Relaxed structures: SnGe3

In SnGe3, one Ge atom in 24 (site 2 of 3) was replaced by In or Sb. All runs used one cell of 32 atoms, in which the atoms and the lattice relaxed.

In substituting for Ge (site 2 of 3) in SnGe3 (P-3m1), 1 in 24, spin-polarized, relaxed in r2SCAN:
{"group": "P3m1", "cell": {"a": 8.354, "c": 13.847}, "sites": [["Ge", "1a", 0, 0, 0.1343], ["Ge", "1b", "1/3", "2/3", 0.0902], ["Ge", "1b", "1/3", "2/3", 0.9111], ["Ge", "1c", "2/3", "1/3", 0.6778], ["Ge", "1c", "2/3", "1/3", 0.8541], ["Ge", "3d", 0.1669, 0.3339, 0.8548], ["Ge", "3d", 0.1673, 0.3347, 0.675], ["Ge", "3d", 0.3343, 0.1672, 0.086], ["Ge", "3d", 0.3357, 0.1678, 0.9087], ["Ge", "3d", 0.5006, 0.0011, 0.1447], ["Ge", "3d", 0.5008, 0.0015, 0.3249], ["In", "1a", 0, 0, 0.319], ["Sn", "1b", "1/3", "2/3", 0.3968], ["Sn", "1b", "1/3", "2/3", 0.6024], ["Sn", "3d", 0.3358, 0.1679, 0.6065], ["Sn", "3d", 0.3431, 0.1716, 0.4042]]}

In substituting for Ge (site 2 of 3) in SnGe3 (P-3m1), 1 in 24, spin-polarized, relaxed in PBEsol:
{"group": "P3m1", "cell": {"a": 8.326, "c": 13.86}, "sites": [["Ge", "1a", 0, 0, 0.1336], ["Ge", "1b", "1/3", "2/3", 0.0898], ["Ge", "1b", "1/3", "2/3", 0.9113], ["Ge", "1c", "2/3", "1/3", 0.6779], ["Ge", "1c", "2/3", "1/3", 0.8543], ["Ge", "3d", 0.167, 0.3341, 0.8552], ["Ge", "3d", 0.1677, 0.3354, 0.6754], ["Ge", "3d", 0.3345, 0.1673, 0.0857], ["Ge", "3d", 0.3357, 0.1679, 0.9085], ["Ge", "3d", 0.5004, 0.0008, 0.1441], ["Ge", "3d", 0.5004, 0.0009, 0.3242], ["In", "1a", 0, 0, 0.3181], ["Sn", "1b", "1/3", "2/3", 0.3979], ["Sn", "1b", "1/3", "2/3", 0.6016], ["Sn", "3d", 0.3355, 0.1677, 0.6066], ["Sn", "3d", 0.3439, 0.1719, 0.4055]]}

Sb substituting for Ge (site 2 of 3) in SnGe3 (P-3m1), 1 in 24, relaxed in r2SCAN:
{"group": "P3m1", "cell": {"a": 8.405, "c": 13.771}, "sites": [["Ge", "1a", 0, 0, 0.1306], ["Ge", "1b", "1/3", "2/3", 0.0897], ["Ge", "1b", "1/3", "2/3", 0.9102], ["Ge", "1c", "2/3", "1/3", 0.6751], ["Ge", "1c", "2/3", "1/3", 0.8552], ["Ge", "3d", 0.0028, 0.5014, 0.3242], ["Ge", "3d", 0.1669, 0.3338, 0.8556], ["Ge", "3d", 0.1675, 0.3351, 0.6746], ["Ge", "3d", 0.3341, 0.167, 0.9088], ["Ge", "3d", 0.3381, 0.169, 0.0876], ["Ge", "3d", 0.5004, 0.0008, 0.1435], ["Sb", "1a", 0, 0, 0.3253], ["Sn", "1b", "1/3", "2/3", 0.3982], ["Sn", "1b", "1/3", "2/3", 0.6036], ["Sn", "3d", 0.3331, 0.1666, 0.6072], ["Sn", "3d", 0.3536, 0.1768, 0.4024]]}

Sb substituting for Ge (site 2 of 3) in SnGe3 (P-3m1), 1 in 24, relaxed in PBEsol:
{"group": "P3m1", "cell": {"a": 8.391, "c": 13.736}, "sites": [["Ge", "1a", 0, 0, 0.1301], ["Ge", "1b", "1/3", "2/3", 0.0893], ["Ge", "1b", "1/3", "2/3", 0.9094], ["Ge", "1c", "2/3", "1/3", 0.6747], ["Ge", "1c", "2/3", "1/3", 0.8553], ["Ge", "3d", 0.0034, 0.5017, 0.3243], ["Ge", "3d", 0.1668, 0.3336, 0.856], ["Ge", "3d", 0.1675, 0.335, 0.6746], ["Ge", "3d", 0.3341, 0.167, 0.9087], ["Ge", "3d", 0.338, 0.169, 0.088], ["Ge", "3d", 0.5, 0.0001, 0.1433], ["Sb", "1a", 0, 0, 0.3251], ["Sn", "1b", "1/3", "2/3", 0.399], ["Sn", "1b", "1/3", "2/3", 0.6039], ["Sn", "3d", 0.333, 0.1665, 0.607], ["Sn", "3d", 0.3539, 0.1769, 0.4025]]}
